Relaxed structures: CrRh6Sn

One point defect at a time was put into CrRh6Sn: Sn vacancy; C interstitial. The perfect cell has 32 atoms. Its lattice was held, and the atoms relaxed.

CrRh6Sn (P4/mmm), spin-polarized, relaxed in r2SCAN:
{"group": "P4/mmm", "cell": {"a": 3.847, "c": 7.712}, "sites": [["Cr", "1a", 0, 0, 0], ["Rh", "1c", 0.5, 0.5, 0], ["Rh", "1d", 0.5, 0.5, 0.5], ["Rh", "4i", 0, 0.5, 0.2357], ["Sn", "1b", 0, 0, 0.5]]}

A neutral Sn vacancy in CrRh6Sn (P4/mmm), 32-atom cell, spin-polarized, relaxed in r2SCAN:
{"group": "I4/mmm", "cell": {"a": 7.693, "c": 15.425}, "sites": [["Cr", "4d", 0, 0.5, 0.25], ["Cr", "4e", 0, 0, 0.2495], ["Rh", "8f", 0.25, 0.25, 0.25], ["Rh", "8h", 0.2439, 0.2439, 0], ["Rh", "16n", 0, 0.2448, 0.1302], ["Rh", "16n", 0, 0.2507, 0.3689], ["Sn", "2b", 0, 0, 0.5], ["Sn", "4c", 0, 0.5, 0]]}

A neutral Sn vacancy in CrRh6Sn (P4/mmm), 32-atom cell, spin-polarized, relaxed in PBEsol:
{"group": "I4/mmm", "cell": {"a": 7.622, "c": 15.34}, "sites": [["Cr", "4d", 0, 0.5, 0.25], ["Cr", "4e", 0, 0, 0.2484], ["Rh", "8f", 0.25, 0.25, 0.25], ["Rh", "8h", 0.2427, 0.2427, 0], ["Rh", "16n", 0, 0.2453, 0.132], ["Rh", "16n", 0, 0.2509, 0.367], ["Sn", "2b", 0, 0, 0.5], ["Sn", "4c", 0, 0.5, 0]]}

A neutral C interstitial in CrRh6Sn (P4/mmm), 32-atom cell, spin-polarized, relaxed in r2SCAN:
{"group": "I4mm", "cell": {"a": 7.693, "c": 15.425}, "sites": [["C", "2a", 0, 0, 0.3713], ["Cr", "8c", 0.2446, 0.2446, 0.7477], ["Rh", "2a", 0, 0, 0.0002], ["Rh", "2a", 0, 0, 0.2449], ["Rh", "2a", 0, 0, 0.5031], ["Rh", "2a", 0, 0, 0.7492], ["Rh", "4b", 0, 0.5, 0.001], ["Rh", "4b", 0, 0.5, 0.2495], ["Rh", "8d", 0, 0.2482, 0.8674], ["Rh", "8d", 0, 0.2504, 0.6319], ["Rh", "8d", 0, 0.2514, 0.1326], ["Rh", "8d", 0, 0.2588, 0.3702], ["Sn", "8c", 0.2464, 0.2464, 0.0015]]}

A neutral C interstitial in CrRh6Sn (P4/mmm), 32-atom cell, spin-polarized, relaxed in PBEsol:
{"group": "I4mm", "cell": {"a": 7.622, "c": 15.34}, "sites": [["C", "2a", 0, 0, 0.3724], ["Cr", "8c", 0.2443, 0.2443, 0.7473], ["Rh", "2a", 0, 0, 0.2454], ["Rh", "2a", 0, 0, 0.5035], ["Rh", "2a", 0, 0, 0.7491], ["Rh", "2a", 0, 0, 0.9999], ["Rh", "4b", 0, 0.5, 0.0009], ["Rh", "4b", 0, 0.5, 0.2494], ["Rh", "8d", 0, 0.2482, 0.8657], ["Rh", "8d", 0, 0.2504, 0.6335], ["Rh", "8d", 0, 0.2512, 0.134], ["Rh", "8d", 0, 0.2591, 0.3691], ["Sn", "8c", 0.2463, 0.2463, 0.0014]]}
